Cr2Nb4Ge5 (Ibam)

The starting structure is that of Nb4V2Si5 (Ibam), with V replaced by Cr, and Si replaced by Ge.

Method
VASP relaxed the atoms and the lattice in PBE, with PBE PAW potentials (Cr_pv, Ge_d, Nb_pv), a 520 eV cutoff, Gaussian smearing of 0.1 eV and 5×5×5 k-points along the computed cell's own vectors. The spins are collinear and spin–orbit coupling is left out, so no moment has an orbital part. An atom's moment is the part within a sphere round it, so the atoms' moments needn't add up to the cell's. In a test, such moments on V to Ni lay typically 0.2 to 0.4 μB from measured ordered moments. In a test, a search of spin orders like the one below ended with antiparallel spins for three in four known antiferromagnets, and with parallel ones for seven in eight ferromagnets.

Computing times, on virtual CPUs of a shared Intel Xeon server
Method | k-points | Work | Runs | Total CPU time
PBE (VASP) | 5×5×5 | 1 cell of 22 atoms, relaxed | 7 | 11 h
A total includes any relaxation, mostly from another method's geometry, and further runs for band edges, spin states, other properties or references, whose cells and meshes can differ.

The PBE formation energy is against the pure elements, each relaxed by the same method, and has no fitted corrections. In a test on known compounds, such values lay typically 0.05 eV per atom from measured enthalpies, and over 0.18 in one case of ten. It doesn't show whether the crystal is stable against other compounds.

Structure
The crystal is orthorhombic (Ibam). Its 22-atom cell in extended XYZ format, in Å:
22
Lattice="0 0 5.0948 8.048 0 0 -4.024 8.4053 2.5474" pbc="T T T"
Cr 4.024 5.102 6.369
Cr 0 3.303 3.821
Cr 0 3.303 1.274
Cr 4.024 5.102 3.821
Ge 1.665 4.764 2.547
Ge 2.359 3.641 5.095
Ge 5.689 3.641 2.547
Ge -1.665 4.764 5.095
Ge 0.739 1.239 2.547
Ge 3.285 7.166 5.095
Ge -3.285 7.166 2.547
Ge 7.309 1.239 5.095
Ge 4.024 0 1.274
Ge 4.024 0 3.821
Nb 3.16 2.438 2.547
Nb 0.864 5.967 5.095
Nb -0.864 5.967 2.547
Nb 4.888 2.438 5.095
Nb 2.087 7.317 2.547
Nb 1.937 1.088 5.095
Nb 6.111 1.088 2.547
Nb -2.087 7.317 5.095

Spin moments in μB, in the same order of atoms:
PBE: 1.46 1.46 −1.46 −1.46 0.00 0.00 0.00 0.00 0.00 0.00 0.00 0.00 0.00 0.00 0.00 0.00 0.00 0.00 0.00 0.00 0.00 0.00

Results
Property | Method and value
Net spin moment of the 22-atom cell | PBE gives 0.00 μB
Formation energy | PBE gives −0.287 eV/atom
Volume | PBE gives 15.67 Å³ per atom

In PBE the state given has antiparallel spins that cancel, and no gap or one of under 0.1 eV. Its spins started with sizes of 3 μB on Cr. The crystal was first relaxed from a start with parallel spins, and two other patterns of signs were then tried at that geometry. The lower lay 17 meV per atom of Cr below the first state, so it was relaxed in its turn and is the one given. The first had parallel spins, with a net moment of 3.17 μB for this cell. An order that wasn't tried may lie lower. The relaxation kept the symmetry of the atoms and their starting spins. Any distortions of under 0.02 Å were then averaged out.